Relaxed structures: Ca3Ni7SiGe

The Ge and Si atoms of Ca3Ni7SiGe were arranged in different patterns on the sites that they share. All patterns used one cell of 24 atoms with 4 of these sites, and the atoms and the lattice relaxed.

Ca3Ni7SiGe (R3m), relaxed in r2SCAN+rVV10:
{"group": "R3m", "cell": {"a": 5.16, "c": 22.862}, "sites": [["Ca", "3a", 0, 0, 0.0003], ["Ca", "3a", 0, 0, 0.1419], ["Ca", "3a", 0, 0, 0.8583], ["Ge", "3a", 0, 0, 0.331], ["Ni", "3a", 0, 0, 0.4998], ["Ni", "9b", 0.0033, 0.5016, 0.0779], ["Ni", "9b", 0.1736, 0.3473, 0.2554], ["Si", "3a", 0, 0, 0.6689]]}

Ca3Ni7SiGe (R-3m), R-3m order with 100% unlike pairs, relaxed in PBEsol:
{"group": "R-3m", "cell": {"a": 5.141, "c": 45.761}, "sites": [["Ca", "6c", 0, 0, 0.1793], ["Ca", "6c", 0, 0, 0.25], ["Ca", "6c", 0, 0, 0.3209], ["Ge", "6c", 0, 0, 0.4157], ["Ni", "3a", 0, 0, 0], ["Ni", "3b", 0, 0, 0.5], ["Ni", "18h", 0.0027, 0.5013, 0.2109], ["Ni", "18h", 0.0126, 0.5063, 0.711], ["Si", "6c", 0, 0, 0.0844]]}

Ca3Ni7SiGe (R-3m), R-3m order with 100% unlike pairs, relaxed in r2SCAN+rVV10:
{"group": "R-3m", "cell": {"a": 5.16, "c": 45.728}, "sites": [["Ca", "6c", 0, 0, 0.179], ["Ca", "6c", 0, 0, 0.25], ["Ca", "6c", 0, 0, 0.3208], ["Ge", "6c", 0, 0, 0.0844], ["Ni", "3a", 0, 0, 0], ["Ni", "3b", 0, 0, 0.5], ["Ni", "18h", 0.0035, 0.5017, 0.711], ["Ni", "18h", 0.0137, 0.5069, 0.2111], ["Si", "6c", 0, 0, 0.4154]]}

Ca3Ni7SiGe (R-3m), R-3m order with 0% unlike pairs, relaxed in r2SCAN:
{"group": "R-3m", "cell": {"a": 5.184, "c": 45.847}, "sites": [["Ca", "3a", 0, 0, 0], ["Ca", "3b", 0, 0, 0.5], ["Ca", "6c", 0, 0, 0.0703], ["Ca", "6c", 0, 0, 0.4283], ["Ge", "6c", 0, 0, 0.1653], ["Ni", "6c", 0, 0, 0.2511], ["Ni", "18h", 0.0091, 0.5046, 0.9624], ["Ni", "18h", 0.0101, 0.5051, 0.4599], ["Si", "6c", 0, 0, 0.3345]]}

Ca3Ni7SiGe (R-3m), R-3m order with 0% unlike pairs, relaxed in PBEsol:
{"group": "R-3m", "cell": {"a": 5.14, "c": 45.77}, "sites": [["Ca", "3a", 0, 0, 0], ["Ca", "3b", 0, 0, 0.5], ["Ca", "6c", 0, 0, 0.0701], ["Ca", "6c", 0, 0, 0.4285], ["Ge", "6c", 0, 0, 0.1655], ["Ni", "6c", 0, 0, 0.251], ["Ni", "18h", 0.0075, 0.5038, 0.9621], ["Ni", "18h", 0.0082, 0.5041, 0.4597], ["Si", "6c", 0, 0, 0.3343]]}

Ca3Ni7SiGe (R-3m), R-3m order with 0% unlike pairs, relaxed in r2SCAN+rVV10:
{"group": "R-3m", "cell": {"a": 5.158, "c": 45.733}, "sites": [["Ca", "3a", 0, 0, 0], ["Ca", "3b", 0, 0, 0.5], ["Ca", "6c", 0, 0, 0.0702], ["Ca", "6c", 0, 0, 0.4284], ["Ge", "6c", 0, 0, 0.1654], ["Ni", "6c", 0, 0, 0.251], ["Ni", "18h", 0.0084, 0.5042, 0.9622], ["Ni", "18h", 0.0093, 0.5046, 0.4598], ["Si", "6c", 0, 0, 0.3344]]}
